RbGaSbH (P3m1)

The starting structure is a calculated one from the Alexandria database (agm005180707).

How was it computed?
The geometry is from HSE06 (our DFT code, 420 eV cutoff) under symmetry constraints. Single-point runs followed with r2SCAN+D4 (our DFT code). Values from r2SCAN (our DFT code) and the machine-learned potential PET-OMAD-S follow a separate relaxation.

Computing times, on virtual CPUs of a shared AMD EPYC server
Method | k-points | One run
HSE06 (our DFT code) | 7×7×5 | 57 s on 2 CPUs
HSE06 (VASP) | 4×4×3 | not given
r2SCAN (our DFT code) | 7×7×5 | 27 s on 1 CPU
r2SCAN+D4 (our DFT code) | 7×7×5 | 87 s on 1 CPU
HISS (our DFT code) | 4×4×3 | 28 s on 1 CPU
PET-OMAD-S | n/a | under 1 s on 1 CPU
One run is the wall time to compute the 4-atom cell from scratch, at fixed geometry with those k-points, plus any analysis of its bands, orbitals and charges, which differs between methods. Semilocal runs correct the energies, forces and stresses of HSE06 (VASP) for a coarse k-mesh, and a single run's time leaves them out.

Spin-orbit coupling is left out of the properties listed below, though the crystal holds Sb.

What does the calculation predict?
Property | Method and value
Band gap (eV) | HSE06 gives 1.35, r2SCAN gives 1.04, r2SCAN+D4 gives 1.04
Formation energy (eV/atom) | HSE06 gives −0.382, r2SCAN gives −0.427, PET-OMAD-S gives −0.328
Volume per atom (Å³) | HSE06 gives 26.67, r2SCAN gives 26.36, PET-OMAD-S gives 25.67
Bulk modulus (GPa) | PET-OMAD-S gives 27
Harmonic-mean electron mass (m_e) | r2SCAN gives 0.077, r2SCAN+D4 gives 0.077
Harmonic-mean hole mass (m_e) | r2SCAN gives 0.13

In HSE06 the gap is direct. LDA in the program GPAW disagrees on the band gap, giving 0.52 eV. Local-orbital LDA in the program SIESTA disagrees on the band gap, giving 0.54 eV.

What is known of its stability?
At 0 K, PBEsol in our DFT code finds no imaginary vibration at the zone centre.

Where are the atoms?
The crystal is trigonal (P3m1). Its primitive cell in POSCAR format:
RbGaSbH
1.0
2.1966 3.8047 0
-4.3933 0 0
0 0 6.3823
H Ga Rb Sb
1 1 1 1
Direct
0.6667 0.3333 0.1613
0.6667 0.3333 0.4178
0 0 0.9981
0.3333 0.6667 0.5583

Rb has 3 H at 2.74 Å; Ga has 1 H at 1.64 and 3 Sb at 2.69 Å.